Relaxed structures: Ni3In4

Films of Ni3In4 with (001) faces were cut to different thicknesses. Each has the bulk's composition, and bare surfaces. The in-plane lattice was held at the bulk's, and all atoms relaxed.

The (001) surface of Ni3In4 (C2/m), 4.9 Å film, relaxed in r2SCAN:
7
Lattice="4.1421 0 0 -2.071 6.1548 0 0 0 16.303" pbc="T T F"
Ni 2.071 2.419 6.744
In 0 3.926 6.663
In 0 0.738 6.993
Ni 2.071 4.482 8.152
In 2.071 2.071 9.31
Ni 0 0.39 9.559
In 0 5.038 9.64

The (001) surface of Ni3In4 (C2/m), 4.9 Å film, relaxed in PBEsol:
7
Lattice="4.115 0 0 -2.0575 6.1002 0 0 0 16.303" pbc="T T F"
Ni 2.057 2.395 6.749
In 0 3.913 6.658
In 0 0.73 6.991
Ni 2.057 4.443 8.152
In 2.057 2.055 9.312
Ni 0 0.39 9.554
In 0 4.972 9.645

The (001) surface of Ni3In4 (C2/m), 9.8 Å film, relaxed in r2SCAN:
14
Lattice="4.1421 0 0 -2.071 6.1548 0 0 0 21.2083" pbc="T T F"
In 0 3.974 6.583
Ni 2.071 2.444 6.683
In 0 0.764 7.054
Ni 2.071 4.522 8.02
In 2.071 2.109 9.187
In 0 4.989 9.54
Ni 0 0.404 9.794
Ni 2.071 0.733 11.414
In 0 2.303 11.668
In 2.071 5.183 12.021
Ni 2.071 2.77 13.188
In 2.071 0.374 14.154
Ni 2.071 4.848 14.525
In 0 3.318 14.625

The (001) surface of Ni3In4 (C2/m), 9.8 Å film, relaxed in PBEsol:
14
Lattice="4.115 0 0 -2.0575 6.1002 0 0 0 21.2083" pbc="T T F"
In 0 3.971 6.589
Ni 2.057 2.433 6.696
In 0 0.773 7.068
Ni 2.057 4.494 8.038
In 2.057 2.105 9.199
In 0 4.919 9.561
Ni 0 0.403 9.794
Ni 2.057 0.724 11.414
In 0 2.309 11.647
In 2.057 5.122 12.01
Ni 2.057 2.733 13.171
In 2.057 0.355 14.141
Ni 2.057 4.794 14.512
In 0 3.256 14.619

The (001) surface of Ni3In4 (C2/m), 14.7 Å film, relaxed in r2SCAN:
21
Lattice="4.1421 0 0 -2.071 6.1548 0 0 0 26.1135" pbc="T T F"
In 0 3.932 6.591
Ni 2.071 2.409 6.67
In 0 0.734 7.048
Ni 2.071 4.496 8.01
In 2.071 2.075 9.169
In 0 4.982 9.53
Ni 0 0.375 9.791
Ni 2.071 0.73 11.414
In 0 2.333 11.588
In 2.071 5.201 12.067
Ni 2.071 2.81 13.057
In 2.071 0.419 14.046
In 0 3.287 14.526
Ni 2.071 4.89 14.699
Ni 0 5.245 16.323
In 0 0.638 16.583
In 2.071 3.545 16.945
Ni 2.071 1.124 18.103
In 0 4.886 19.066
Ni 2.071 3.211 19.444
In 0 1.688 19.522

The (001) surface of Ni3In4 (C2/m), 14.7 Å film, relaxed in PBEsol:
21
Lattice="4.115 0 0 -2.0575 6.1002 0 0 0 26.1135" pbc="T T F"
In 0 3.935 6.606
Ni 2.057 2.404 6.689
In 0 0.747 7.067
Ni 2.057 4.473 8.036
In 2.057 2.08 9.187
In 0 4.919 9.56
Ni 0 0.383 9.8
Ni 2.057 0.729 11.418
In 0 2.345 11.582
In 2.057 5.154 12.069
Ni 2.057 2.785 13.057
In 2.057 0.415 14.045
In 0 3.225 14.531
Ni 2.057 4.841 14.696
Ni 0 5.187 16.313
In 0 0.65 16.554
In 2.057 3.49 16.927
Ni 2.057 1.096 18.078
In 0 4.822 19.047
Ni 2.057 3.166 19.425
In 0 1.635 19.507
